Relaxed structures: ScCu2InO4

In ScCu2InO4, every In atom was replaced by Al or Ga. Each began in the structure of ScCu2InO4, and the atoms and the lattice relaxed within its symmetry.

ScCu2GaO4 (P-3m1), held on the lattice of ScCu2InO4, relaxed in PBE:
{"group": "P-3m1", "cell": {"a": 3.299, "c": 11.551}, "sites": [["Cu", "2d", "1/3", "2/3", 0.2521], ["Ga", "1b", 0, 0, 0.5], ["O", "2d", "1/3", "2/3", 0.0898], ["O", "2d", "1/3", "2/3", 0.4159], ["Sc", "1a", 0, 0, 0]]}
